Relaxed structures: CuBiO2

In CuBiO2, every Cu atom was replaced by Ag or Au. Each began in the structure of CuBiO2, and the atoms and the lattice relaxed within its symmetry.

CuBiO2 (C2/m), relaxed in PBEsol:
{"group": "C2/m", "cell": {"a": 11.375, "b": 3.608, "c": 6.662, "beta": 99.76}, "sites": [["Bi", "4i", 0.2397, 0, 0.7398], ["Cu", "2a", 0, 0, 0], ["Cu", "2d", 0, 0.5, 0.5], ["O", "4i", 0.1554, 0, 0.1134], ["O", "4i", 0.158, 0.5, 0.511]]}

CuBiO2 (C2/m), relaxed in r2SCAN:
{"group": "C2/m", "cell": {"a": 11.409, "b": 3.594, "c": 6.798, "beta": 99.4}, "sites": [["Bi", "4i", 0.244, 0, 0.7364], ["Cu", "2a", 0, 0, 0], ["Cu", "2d", 0, 0.5, 0.5], ["O", "4i", 0.1519, 0, 0.1285], ["O", "4i", 0.1584, 0.5, 0.5097]]}

AgBiO2 (C2/m), relaxed in HSE06:
{"group": "C2/m", "cell": {"a": 12.574, "b": 3.533, "c": 6.936, "beta": 97.6}, "sites": [["Ag", "2a", 0, 0, 0], ["Ag", "2d", 0, 0.5, 0.5], ["Bi", "4i", 0.2469, 0.5, 0.2697], ["O", "4i", 0.1528, 0, 0.1502], ["O", "4i", 0.1653, 0.5, 0.5156]]}
